Crystal record: NaPdCdGa2 (P4/nmm)

This crystal was built from SrPdCdGa2 (P4/nmm; itself made from SrAu2Ga2 by substitution) by replacing Sr by Na.

How was it computed?
PBEsol: plane-wave DFT (GPAW), gave the structure

Computing times, on virtual CPUs of a shared server
Method | k-points | One run
PBEsol (GPAW) | 7×7×3 | 1.9 min on 2 CPUs
rSCAN (VASP) | 7×7×3 | not given
One run is the wall time to compute the 10-atom cell from scratch, at fixed geometry with those k-points, plus any analysis of its bands, orbitals and charges, which differs between methods.

The density of states is a broadened average over interpolated bands, and can be 20% or more from the value at the Fermi level itself. In a related crystal, the density of states at E_F still moved on a denser k-mesh.

Where are the atoms?
Tetragonal, P4/nmm (No. 129, origin choice 1), with a = 4.547 Å, c = 9.963 Å
Ga 2c (1/2, 0, 0.159), 2b (0, 0, 1/2)
Na 2c (0, 1/2, 0.262)
Pd 2c (1/2, 0, 0.402)
Cd 2a (0, 0, 0)

What does the calculation predict?
Formation energy (eV/atom): PBEsol gives −0.250
Volume per atom (Å³): PBEsol gives 20.60
Density of states at E_F (states/eV per atom): PBEsol gives 0.32

It has no band gap in PBEsol. The machine-learned potential MACE-MPA-0 has no result, as it relaxes the crystal to another structure.